Ga3Al4N3As4 (Imm2)

The starting structure is that of AlAs (F-43m), with 3/7 of the As replaced by N and 3/7 of the Al replaced by Ga in one ordered arrangement.

The geometry is from r2SCAN (our DFT code, 500 eV cutoff) under symmetry constraints. Values from PBEsol (our DFT code) and the machine-learned potential PET-MAD-S 1.6 follow a separate relaxation.

Computing times, on virtual CPUs of a shared AMD EPYC server
Method | k-points | One run
r2SCAN (our DFT code) | 9×9×9 | 1.9 min on 4 CPUs
r2SCAN (VASP) | 9×9×9 | not given
PBEsol (our DFT code) | 9×9×9 | 3.4 min on 2 CPUs
r2SCAN+SOC (our DFT code) | 9×9×9 | 3.4 min on 6 CPUs
r2SCAN-L (VASP) | 9×9×9 | not given
HSE06 (our DFT code) | 9×9×9 | 3.1 min on 16 CPUs
PET-MAD-S 1.6 | n/a | under 1 s on 1 CPU
One run is the wall time to compute the 14-atom cell from scratch, at fixed geometry with those k-points, plus any analysis of its bands, orbitals and charges, which differs between methods.

The hardness isn't simulated, but is estimated as 0.151 times the shear modulus, by Teter's empirical rule. In tests on known covalent crystals, that was typically within 20% of the measured hardness, and at times 50% off. It leaves out the hardening of real samples by alloying, dopants and other defects. The density of states is a broadened average over interpolated bands, and can be 20% or more from the value at the Fermi level itself.

data_Ga3Al4N3As4
_symmetry_space_group_name_H-M 'Imm2'
_symmetry_Int_Tables_number 44
_cell_length_a 3.633
_cell_length_b 3.66
_cell_length_c 35.552
_cell_angle_alpha 90
_cell_angle_beta 90
_cell_angle_gamma 90
loop_
_atom_site_label
_atom_site_fract_x
_atom_site_fract_y
_atom_site_fract_z
N1 0.5 0 0.3974
N2 0 0.5 0.1736
N3 0 0.5 0.039
Al1 0 0 0.2838
Al2 0 0 0.6979
Al3 0 0 0.1485
Al4 0 0 0.5633
Ga1 0 0 0.0105
Ga2 0 0 0.4253
Ga3 0 0 0.8696
As1 0 0.5 0.4677
As2 0 0.5 0.3266
As3 0.5 0 0.241
As4 0.5 0 0.1058

Property | r2SCAN | PBEsol | PET-MAD-S 1.6
Formation energy (eV/atom) | −0.457 | −0.343 | −0.454
Bulk modulus (GPa) | n/a | 102 | 102
Vickers hardness estimate (GPa) | n/a | 7.1 | 8.6
Density of states within 0.4 eV of E_F (states/eV per atom) | 0.10 | 0.14 | n/a

At 0 K, PET-MAD-S 1.6 finds no imaginary vibration in a supercell of 56 atoms.